Relaxed structures: ZrSn2S2Se4

In ZrSn2S2Se4, every Sn atom was replaced by Hf or W. Each began in the structure of ZrSn2S2Se4, and the atoms and the lattice relaxed within its symmetry.

ZrSn2S2Se4 (P-3m1), relaxed in r2SCAN+rVV10 (our DFT code):
{"group": "P-3m1", "cell": {"a": 3.759, "c": 18.328}, "sites": [["S", "2d", "1/3", "2/3", 0.751], ["Se", "2d", "1/3", "2/3", 0.0863], ["Se", "2d", "1/3", "2/3", 0.4143], ["Sn", "2c", 0, 0, 0.3275], ["Zr", "1a", 0, 0, 0]]}

ZrSn2S2Se4 (P-3m1), relaxed in rVV10 (our DFT code):
{"group": "P-3m1", "cell": {"a": 3.831, "c": 18.07}, "sites": [["S", "2d", "1/3", "2/3", 0.7536], ["Se", "2d", "1/3", "2/3", 0.0882], ["Se", "2d", "1/3", "2/3", 0.4183], ["Sn", "2c", 0, 0, 0.3278], ["Zr", "1a", 0, 0, 0]]}

ZrSn2S2Se4 (P-3m1), relaxed in LDA (VASP):
{"group": "P-3m1", "cell": {"a": 3.714, "c": 17.562}, "sites": [["S", "2d", "1/3", "2/3", 0.7556], ["Se", "2d", "1/3", "2/3", 0.09], ["Se", "2d", "1/3", "2/3", 0.4187], ["Sn", "2c", 0, 0, 0.3272], ["Zr", "1a", 0, 0, 0]]}

ZrSn2S2Se4 (P-3m1), relaxed in optB88-vdW (CP2K):
{"group": "P-3m1", "cell": {"a": 3.833, "c": 18.206}, "sites": [["S", "2d", "1/3", "2/3", 0.7545], ["Se", "2d", "1/3", "2/3", 0.087], ["Se", "2d", "1/3", "2/3", 0.4163], ["Sn", "2c", 0, 0, 0.3268], ["Zr", "1a", 0, 0, 0]]}

ZrHf2S2Se4 (P-3m1), relaxed in optB88-vdW (CP2K):
{"group": "P-3m1", "cell": {"a": 3.735, "c": 18.378}, "sites": [["Hf", "2c", 0, 0, 0.3268], ["S", "2d", "1/3", "2/3", 0.7482], ["Se", "2d", "1/3", "2/3", 0.0885], ["Se", "2d", "1/3", "2/3", 0.4147], ["Zr", "1a", 0, 0, 0]]}

ZrW2S2Se4 (P-3m1), unstable to distortion according to a learned potential, relaxed in rVV10 (our DFT code):
{"group": "P-3m1", "cell": {"a": 3.505, "c": 18.359}, "sites": [["S", "2d", "1/3", "2/3", 0.7491], ["Se", "2d", "1/3", "2/3", 0.0953], ["Se", "2d", "1/3", "2/3", 0.4182], ["W", "2c", 0, 0, 0.3279], ["Zr", "1a", 0, 0, 0]]}

ZrW2S2Se4 (P-3m1), unstable to distortion according to a learned potential, relaxed in LDA (VASP):
{"group": "P-3m1", "cell": {"a": 3.363, "c": 17.814}, "sites": [["S", "2d", "1/3", "2/3", 0.7544], ["Se", "2d", "1/3", "2/3", 0.0988], ["Se", "2d", "1/3", "2/3", 0.419], ["W", "2c", 0, 0, 0.3262], ["Zr", "1a", 0, 0, 0]]}

ZrW2S2Se4 (P-3m1), unstable to distortion according to a learned potential, relaxed in optB88-vdW (CP2K):
{"group": "P-3m1", "cell": {"a": 3.491, "c": 18.539}, "sites": [["S", "2d", "1/3", "2/3", 0.7484], ["Se", "2d", "1/3", "2/3", 0.0941], ["Se", "2d", "1/3", "2/3", 0.416], ["W", "2c", 0, 0, 0.3272], ["Zr", "1a", 0, 0, 0]]}
